Relaxed structures: TiSiO4

In TiSiO4, one Si atom in 4 was replaced by B or Ag. All runs used one cell of 24 atoms, in which the atoms and the lattice relaxed.

B substituting for Si in TiSiO4 (Cmmm), 1 in 4, relaxed in PBEsol (VASP):
24
Lattice="6.2498 0.0201 0 -0.0202 -6.3745 0 -3.1148 3.1772 -5.602" pbc="T T T"
O 3.099 -1.192 -5.559
Ti -3.08 3.15 -5.597
O 0.022 -2.054 -5.479
O -1.988 -3.351 -4.205
O 1.717 -3.143 -4.205
B 0.514 -2.448 -4.205
O -1.357 0.019 -4.205
O 1.29 0.002 -4.205
Si 3.092 -0.021 -4.205
O 0.022 -2.054 -2.93
O 3.099 -1.192 -2.85
Ti 3.15 -3.204 -2.812
Ti -0.049 0.125 -2.795
O 3.091 1.137 -2.772
O -0.044 -4.502 -2.553
O 1.754 -3.259 -1.408
Si -0.015 -3.236 -1.412
O 4.437 -3.211 -1.421
O 4.889 -0.062 -1.399
O 1.322 -0.034 -1.386
Si 3.12 -0.039 -1.395
O 3.091 -1.305 -0.254
Ti 3.066 -3.052 -0.013
O 6.205 -2.04 -0.035

Ag substituting for Si in TiSiO4 (Cmmm), 1 in 4, spin-polarized, relaxed in PBEsol (VASP):
{"group": "Immm", "cell": {"a": 6.314, "b": 6.329, "c": 11.482}, "sites": [["Ag", "2d", 0, 0.5, 0], ["O", "4e", 0.2064, 0, 0], ["O", "4f", 0.1874, 0, 0.5], ["O", "8l", 0, 0.3071, 0.1464], ["O", "8l", 0, 0.3182, 0.3786], ["O", "8m", 0.2092, 0, 0.2488], ["Si", "2b", 0, 0.5, 0.5], ["Si", "4j", 0, 0.5, 0.2587], ["Ti", "4i", 0, 0, 0.1251], ["Ti", "4i", 0, 0, 0.3709]]}
